Relaxed structures: La4RuAu

Films of La4RuAu were cut with (001), (010), (100) or (110) faces. Each has the bulk's composition, and bare surfaces. Indices refer to the conventional cell of the ordered crystal (C2/c). The in-plane lattice was held at the bulk's, and all atoms relaxed.

La4RuAu (C2/c), relaxed in PBEsol:
{"group": "C2/c", "cell": {"a": 8.616, "b": 12.734, "c": 6.311, "beta": 105.05}, "sites": [["Au", "4e", 0, 0.3748, 0.25], ["La", "8f", 0.1113, 0.1693, 0.5374], ["La", "8f", 0.1992, 0.4169, 0.913], ["Ru", "4e", 0, 0.0021, 0.25]]}

The (001) surface of La4RuAu (C2/c), 12.2 Å film, relaxed in r2SCAN:
24
Lattice="7.7974 0.0086 0 -2.8924 7.2411 0 0 0 24.7392" pbc="T T F"
La -1.177 5.292 6.344
La 3.307 6.637 6.453
Ru 0.552 0.141 7.119
Au 4.43 3.569 7.804
La 3.092 0.866 8.837
La 1.642 4.247 8.82
La 6.761 1.82 9.198
La 5.241 5.777 9.71
Ru 1.226 1.923 10.793
Au 2.268 6.43 10.767
La 3.738 3.455 11.919
La 0.177 4.005 12.21
La 2.614 0.121 12.529
La 6.851 0.68 12.82
Ru 1.565 2.203 13.946
Au 5.428 4.945 13.973
La 2.455 5.599 15.029
La 3.828 2.315 15.541
La -0.301 3.259 15.902
La -1.743 7.12 15.919
Au 6.159 0.566 16.935
Ru 2.239 3.985 17.62
La 4.39 4.738 18.286
La 1.076 6.075 18.395

The (001) surface of La4RuAu (C2/c), 12.2 Å film, relaxed in PBEsol:
24
Lattice="7.6872 0.0007 0 -2.8589 7.1358 0 0 0 24.7392" pbc="T T F"
La -1.169 5.191 6.541
La 3.228 6.487 6.701
Ru 0.564 0.167 7.335
Au 4.375 3.542 7.981
La 3.096 0.814 8.909
La 1.596 4.093 8.89
La 6.616 1.78 9.317
La 5.211 5.739 9.873
Au 2.236 6.304 10.795
Ru 1.256 1.798 10.858
La 3.689 3.358 11.862
La 0.122 3.977 12.175
La 2.625 0.085 12.564
La 6.746 0.704 12.877
Ru 1.492 2.264 13.881
Au 5.34 4.894 13.944
La 2.365 5.459 14.866
La 3.819 2.282 15.423
La -0.349 3.248 15.831
La -1.707 7.104 15.849
Au 6.06 0.52 16.759
Ru 2.184 3.895 17.405
La 4.349 4.711 18.038
La 1.058 6.006 18.199

The (010) surface of La4RuAu (C2/c), 12.7 Å film, relaxed in r2SCAN:
24
Lattice="6.5481 0.078 0 -2.2113 8.4694 0 0 0 23.6766" pbc="T T F"
La 5.509 3.226 6.466
La 2.102 5.36 6.466
Au 4.911 0.058 7.257
La 2.374 1.76 7.638
La -1.311 6.748 7.638
Ru 0.531 4.254 8.493
Ru 3.805 4.293 8.492
La 5.665 1.732 9.747
La 1.945 6.854 9.747
Au 1.637 0.019 10.274
La 2.235 3.357 10.71
La -1.173 5.152 10.71
La 3.207 0.956 12.966
La 4.404 7.63 12.966
Au 3.805 4.293 13.403
La -0.223 2.581 13.929
La 1.286 5.928 13.929
Ru 1.637 0.019 15.185
Ru 4.911 0.058 15.184
La 3.068 2.552 16.039
La 4.543 6.034 16.039
Au 0.531 4.254 16.42
La -0.066 1.086 17.211
La 1.129 7.422 17.211

The (010) surface of La4RuAu (C2/c), 12.7 Å film, relaxed in PBEsol:
24
Lattice="6.3109 -0.0018 0 -2.2327 8.3221 0 0 0 23.6766" pbc="T T F"
La 5.236 3.066 6.48
La 1.998 5.253 6.48
Au 4.733 -0.001 7.3
La 2.181 1.701 7.682
La -1.258 6.62 7.682
Ru 0.461 4.161 8.517
Ru 3.617 4.16 8.529
La 5.349 1.659 9.792
La 1.885 6.661 9.792
Au 1.578 0 10.293
La 2.071 3.233 10.779
La -1.149 5.088 10.779
La 3.123 0.926 12.898
La 4.11 7.393 12.898
Au 3.617 4.16 13.383
La -0.155 2.501 13.884
La 1.077 5.821 13.884
Ru 1.578 0 15.147
Ru 4.733 -0.001 15.16
La 3.014 2.458 15.994
La 4.22 5.861 15.994
Au 0.461 4.161 16.376
La -0.041 1.093 17.197
La 0.964 7.228 17.197

The (100) surface of La4RuAu (C2/c), 8.3 Å film, relaxed in r2SCAN:
24
Lattice="6.5482 0 0 0 12.9066 0 0 0 20.4752" pbc="T T F"
La 0.567 1.105 6.688
La 3.841 11.801 6.688
La 4.308 4.743 6.975
La 1.034 8.164 6.975
Au 3.056 1.679 8.058
Au 6.33 11.227 8.058
Ru 2.727 6.456 8.526
Ru 6.001 6.451 8.526
La 1.148 4.233 8.902
La 4.422 8.673 8.902
La 5.504 1.062 9.776
La 2.23 11.845 9.776
La 4.516 5.392 10.699
La 1.241 7.515 10.699
La 2.323 2.22 11.574
La 5.597 10.687 11.574
Ru 4.018 0.002 11.949
Ru 0.744 12.904 11.949
Au 0.415 4.774 12.417
Au 3.689 8.133 12.417
La 5.711 1.71 13.5
La 2.437 11.196 13.5
La 2.904 5.348 13.787
La 6.178 7.559 13.787

The (100) surface of La4RuAu (C2/c), 8.3 Å film, relaxed in PBEsol:
24
Lattice="6.3109 0 0 0 12.733 0 0 0 20.4752" pbc="T T F"
La 0.416 1.1 6.833
La 3.571 11.633 6.833
La 4.136 4.615 6.943
La 0.981 8.118 6.943
Au 2.99 1.702 8.093
Au 6.146 11.031 8.093
Ru 2.581 6.371 8.462
Ru 5.736 6.362 8.462
La 1.074 4.137 8.924
La 4.229 8.596 8.924
La 5.384 1.054 9.866
La 2.229 11.679 9.866
La 4.272 5.312 10.609
La 1.117 7.421 10.609
La 2.272 2.23 11.551
La 5.427 10.503 11.551
Ru 3.92 0.005 12.013
Ru 0.764 12.728 12.013
Au 0.355 4.665 12.383
Au 3.51 8.068 12.383
La 5.52 1.752 13.532
La 2.364 10.981 13.532
La 2.929 5.267 13.642
La 6.085 7.466 13.642

The (110) surface of La4RuAu (C2/c), 13.9 Å film, relaxed in r2SCAN:
24
Lattice="6.5482 0.0427 0 -1.1057 7.7186 0 0 0 25.3144" pbc="T T F"
La 1.266 4.058 6.454
La 4.454 2.008 6.872
Au 1.861 6.978 7.336
La 4.632 5.698 7.598
Ru -0.417 3.397 8.659
Ru 2.917 3.413 8.655
La 1.275 1.123 8.922
La 1.191 5.41 9.907
La 4.651 0.967 10.376
La 4.467 4.39 11.014
Au -0.725 7.139 11.886
La 1.305 2.441 12.241
La 2.228 6.887 13.074
Au 4.258 2.19 13.429
La 5.614 4.981 14.301
La -0.013 0.643 14.938
La 2.342 3.918 15.407
La 3.364 0.487 16.392
Ru 0.616 5.915 16.659
Ru 3.95 5.932 16.655
La 5.449 3.673 17.716
Au 1.672 2.351 17.978
La -0.921 7.32 18.442
La 2.267 5.271 18.861

The (110) surface of La4RuAu (C2/c), 13.9 Å film, relaxed in PBEsol:
24
Lattice="6.3109 -0.001 0 -1.1163 7.6057 0 0 0 25.3144" pbc="T T F"
La 1.085 3.78 6.539
La 4.183 1.784 7.001
Au 1.397 6.743 7.159
La 4.296 5.544 7.627
Ru 2.682 3.262 8.788
Ru 5.781 3.297 8.768
La 1.083 0.996 9.018
La 1.076 5.382 9.854
La 4.359 0.886 10.485
La 4.22 4.305 11.051
Au -0.692 7.034 11.915
La 1.147 2.489 12.134
La 2.197 6.671 13.18
Au 4.036 2.125 13.399
La 5.434 4.854 14.263
La 0.101 0.668 14.83
La 2.268 3.778 15.46
La 3.377 0.558 16.296
Ru 0.662 5.898 16.526
Ru 3.874 5.862 16.546
La 5.359 3.615 17.687
Au 1.947 2.417 18.155
La -0.839 7.376 18.313
La 2.259 5.38 18.775
